Relaxed structures: AlNbO4

In AlNbO4, every Al atom was replaced by Y, In or La. Each began in the structure of AlNbO4, and the atoms and the lattice relaxed within its symmetry.

InNbO4 (P-4m2), unstable to distortion according to a learned potential, relaxed in PBEsol (Quantum ESPRESSO):
{"group": "P-4m2", "cell": {"a": 3.502, "c": 5.436}, "sites": [["In", "1c", 0.5, 0.5, 0.5], ["Nb", "1a", 0, 0, 0], ["O", "2g", 0, 0.5, 0.1581], ["O", "2g", 0, 0.5, 0.7068]]}
